Crystal record: LaLuScCu3 (I4/mmm)

LaLuScCu3 was built from LaSc2Ag3 (P4/mmm) by replacing 50% of the Sc by Lu in an ordered pattern, then replacing Ag by Cu.

Structure relaxed by r2SCAN in a DFT program. Relaxed separately: the hybrid HSE06, PBEsol and the machine-learned potential MACE-MPA-0.

Computing times, on virtual CPUs of a shared Intel Xeon server
Method | k-points | One run
r2SCAN | 6×6×6 | 3.6 min on 1 CPU
PBEsol | 6×6×6 | 3 min on 1 CPU
HSE06 | 6×6×6 | 2.1 min on 12 CPUs
HISS | 6×6×6 | 2.8 min on 12 CPUs
MACE-MPA-0 | n/a | under 1 s on 1 CPU
One run is the wall time to compute the 12-atom cell from scratch, at fixed geometry with those k-points, plus any analysis of its bands, orbitals and charges, which differs between methods.

HSE06 tends to make a metal's bands too wide and its moments too large, so a GGA is often nearer to measurement. The density of states is a broadened average over interpolated bands, and can be 20% or more from the value at the Fermi level itself.

Property | Method and value
Formation energy (eV/atom) | r2SCAN gives −0.213, HSE06 gives −0.208, PBEsol gives −0.193, MACE-MPA-0 gives −0.233
Volume per atom (Å³) | r2SCAN gives 19.80, HSE06 gives 20.51, PBEsol gives 19.16, MACE-MPA-0 gives 20.37
Bulk modulus (GPa) | MACE-MPA-0 gives 70
Density of states within 0.4 eV of E_F (states/eV per atom) | r2SCAN gives 0.74, HSE06 gives 0.63, PBEsol gives 0.80
Highest phonon at Γ (cm⁻¹) | r2SCAN gives 200, PBEsol gives 201, MACE-MPA-0 gives 175

It has no band gap in r2SCAN. It has none in HSE06 or HISS either.

At 0 K, r2SCAN finds no imaginary vibration at the zone centre.

Tetragonal, I4/mmm (No. 139), with a = 4.784 Å, c = 20.759 Å
Lu 4e (0, 0, 0.1733)
Sc 4e (0, 0, 0.3293)
Cu 4d (0, 1/2, 1/4), 8g (0, 1/2, 0.1024)
La 2a (0, 0, 0), 2b (0, 0, 1/2)